Relaxed structures: TaPtSe4

The Ta and Pt atoms of TaPtSe4 were arranged in different patterns on the sites that they share. All patterns used one cell of 24 atoms with 8 of these sites, and the atoms and the lattice relaxed.

TaPtSe4 (P-3m1), P-3m1 order with 0% unlike pairs, relaxed in r2SCAN+D3(BJ) (VASP):
{"group": "P-3m1", "cell": {"a": 3.602, "c": 11.867}, "sites": [["Pt", "1a", 0, 0, 0], ["Se", "2d", "1/3", "2/3", 0.3665], ["Se", "2d", "1/3", "2/3", 0.8848], ["Ta", "1b", 0, 0, 0.5]]}

TaPtSe4 (P-3m1), P-3m1 order with 0% unlike pairs, relaxed in rev-vdW-DF2 (VASP):
{"group": "P-3m1", "cell": {"a": 3.614, "c": 11.763}, "sites": [["Pt", "1a", 0, 0, 0], ["Se", "2d", "1/3", "2/3", 0.3636], ["Se", "2d", "1/3", "2/3", 0.8821], ["Ta", "1b", 0, 0, 0.5]]}

TaPtSe4 (C2/c), unstable to distortion according to a learned potential, relaxed in r2SCAN+D3(BJ) (VASP):
{"group": "C2/c", "cell": {"a": 12.593, "b": 7.258, "c": 11.895, "beta": 90.09}, "sites": [["Pt", "4b", 0, 0.5, 0], ["Pt", "4c", 0.25, 0.25, 0], ["Se", "8f", 0.0816, 0.255, 0.374], ["Se", "8f", 0.0838, 0.2517, 0.8776], ["Se", "8f", 0.1661, 0.4977, 0.1211], ["Se", "8f", 0.1683, 0.0049, 0.1276], ["Ta", "4a", 0, 0, 0], ["Ta", "4d", 0.25, 0.25, 0.5]]}

TaPtSe4 (C2/c), unstable to distortion according to a learned potential, relaxed in rev-vdW-DF2 (VASP):
{"group": "C2/c", "cell": {"a": 12.615, "b": 7.269, "c": 11.8, "beta": 90.15}, "sites": [["Pt", "4b", 0, 0.5, 0], ["Pt", "4c", 0.25, 0.25, 0], ["Se", "8f", 0.0818, 0.2542, 0.3712], ["Se", "8f", 0.0836, 0.2514, 0.8742], ["Se", "8f", 0.1663, 0.4978, 0.1241], ["Se", "8f", 0.1681, 0.0041, 0.1309], ["Ta", "4a", 0, 0, 0], ["Ta", "4d", 0.25, 0.25, 0.5]]}

TaPtSe4 (P2/m), relaxed in r2SCAN+D3(BJ) (VASP):
{"group": "P2/m", "cell": {"a": 5.945, "b": 3.644, "c": 6.277, "beta": 90.24}, "sites": [["Pt", "1f", 0, 0.5, 0.5], ["Se", "2m", 0.242, 0, 0.6641], ["Se", "2n", 0.2546, 0.5, 0.173], ["Ta", "1a", 0, 0, 0]]}

TaPtSe4 (P-3m1), P-3m1 order with 50% unlike pairs, unstable to distortion according to a learned potential, relaxed in r2SCAN+D3(BJ) (VASP):
{"group": "P-3m1", "cell": {"a": 7.247, "c": 11.894}, "sites": [["Pt", "1a", 0, 0, 0], ["Pt", "3f", 0, 0.5, 0.5], ["Se", "2d", "1/3", "2/3", 0.1302], ["Se", "2d", "1/3", "2/3", 0.6155], ["Se", "6i", 0.1655, 0.3309, 0.8717], ["Se", "6i", 0.1703, 0.3407, 0.3787], ["Ta", "1b", 0, 0, 0.5], ["Ta", "3e", 0, 0.5, 0]]}

TaPtSe4 (P-3m1), P-3m1 order with 50% unlike pairs, unstable to distortion according to a learned potential, relaxed in rev-vdW-DF2 (VASP):
{"group": "P-3m1", "cell": {"a": 7.263, "c": 11.783}, "sites": [["Pt", "1a", 0, 0, 0], ["Pt", "3f", 0, 0.5, 0.5], ["Se", "2d", "1/3", "2/3", 0.1329], ["Se", "2d", "1/3", "2/3", 0.6188], ["Se", "6i", 0.1659, 0.3317, 0.8683], ["Se", "6i", 0.17, 0.34, 0.3756], ["Ta", "1b", 0, 0, 0.5], ["Ta", "3e", 0, 0.5, 0]]}
